Relaxed structures: MoAl5

One point defect at a time was put into MoAl5: Al vacancy (site 3 of 3); H interstitial. The perfect cell has 36 atoms. Its lattice was held, and the atoms relaxed.

A neutral Al vacancy (site 3 of 3) in MoAl5 (P6322), 36-atom cell, relaxed in r2SCAN (VASP):
{"group": "P321", "cell": {"a": 8.432, "c": 8.831}, "sites": [["Al", "2d", "1/3", "2/3", 0.5012], ["Al", "3e", 0, 0.3336, 0], ["Al", "3e", 0, 0.6701, 0], ["Al", "3f", 0, 0.6775, 0.5], ["Al", "6g", 0.1056, 0.2186, 0.7437], ["Al", "6g", 0.1119, 0.559, 0.7505], ["Al", "6g", 0.2214, 0.4451, 0.2521], ["Mo", "1a", 0, 0, 0], ["Mo", "2d", "1/3", "2/3", 0.0018], ["Mo", "3f", 0, 0.3484, 0.5]]}

A neutral Al vacancy (site 3 of 3) in MoAl5 (P6322), 36-atom cell, relaxed in PBE (VASP):
{"group": "P321", "cell": {"a": 8.509, "c": 8.886}, "sites": [["Al", "2d", "1/3", "2/3", 0.4987], ["Al", "3e", 0, 0.3295, 0], ["Al", "3e", 0, 0.6665, 0], ["Al", "3f", 0, 0.3211, 0.5], ["Al", "6g", 0.1043, 0.8864, 0.2568], ["Al", "6g", 0.112, 0.5532, 0.2494], ["Al", "6g", 0.2209, 0.7753, 0.7481], ["Mo", "1a", 0, 0, 0], ["Mo", "2d", "1/3", "2/3", 0.9986], ["Mo", "3f", 0, 0.6505, 0.5]]}

A neutral H interstitial in MoAl5 (P6322), 36-atom cell, relaxed in r2SCAN (VASP):
37
Lattice="7.3023 -4.216 0 0 -8.432 0 0 0 -8.8306" pbc="T T T"
Al 5.691 -7.013 -8.829
Al 3.257 -2.791 -8.817
Al 2.506 -7.049 -6.651
Al 7.277 -4.277 -6.656
Mo 2.427 -9.825 -6.621
Al 4.873 -8.443 -6.62
Al 7.301 -7.034 -6.621
Mo 0.01 -5.637 -6.603
Mo 4.856 -5.627 -6.619
Al 2.439 -4.214 -6.625
Al 4.861 -2.819 -6.617
H 0.818 -6.859 -5.652
Al 6.436 -11.236 -4.381
Al 4.044 -9.862 -4.411
Al 1.664 -8.477 -4.386
Al 6.508 -8.432 -4.407
Al 4.042 -7.009 -4.413
Al 1.633 -5.581 -4.367
Al 6.473 -5.642 -4.416
Al 4.072 -4.216 -4.405
Al 1.61 -2.792 -4.414
Al 7.298 -9.839 -2.201
Al 4.867 -8.432 -2.209
Mo 2.429 -7.027 -2.215
Mo 7.301 -7.023 -2.211
Al 4.866 -5.625 -2.208
Al 2.439 -4.202 -2.184
Al 7.298 -4.218 -2.202
Mo 4.856 -2.81 -2.194
Al 2.436 -1.411 -2.2
Al 5.691 -9.863 -0.001
Al 3.227 -8.444 -0.014
Al 0.826 -7.014 -0.001
Al 3.259 -5.645 -0.007
Al 0.788 -4.222 -0.002
Al 5.647 -4.224 -0.003
Al 0.826 -1.436 -0.008

A neutral H interstitial in MoAl5 (P6322), 36-atom cell, relaxed in PBE (VASP):
37
Lattice="7.3687 -4.2543 0 0 -8.5087 0 0 0 -8.886" pbc="T T T"
Al 5.747 -7.073 -8.884
Al 3.29 -2.811 -8.87
Mo 2.449 -9.915 -6.663
Al 4.918 -8.522 -6.661
Al 2.535 -7.117 -6.695
Al 7.368 -7.1 -6.662
Mo 4.9 -5.679 -6.661
Al 2.461 -4.254 -6.666
Al 7.343 -4.32 -6.702
Al 4.906 -2.846 -6.658
Mo 0.01 -5.688 -6.645
H 0.829 -6.915 -5.694
Al 6.489 -11.334 -4.407
Al 4.077 -9.956 -4.439
Al 1.684 -8.548 -4.416
Al 6.572 -8.508 -4.434
Al 4.075 -7.066 -4.44
Al 6.529 -5.698 -4.443
Al 1.645 -5.63 -4.388
Al 4.114 -4.254 -4.432
Al 1.62 -2.81 -4.441
Al 7.364 -9.929 -2.214
Al 4.912 -8.508 -2.223
Mo 2.451 -7.09 -2.23
Mo 7.367 -7.087 -2.224
Al 4.91 -5.677 -2.221
Al 7.364 -4.258 -2.217
Al 2.462 -4.237 -2.193
Mo 4.899 -2.836 -2.208
Al 2.457 -1.423 -2.215
Al 5.745 -9.959 -0.001
Al 3.25 -8.522 -0.016
Al 0.837 -7.073 -0.001
Al 3.291 -5.702 -0.007
Al 0.789 -4.261 -0.002
Al 5.692 -4.262 -0.004
Al 0.836 -1.456 -0.01
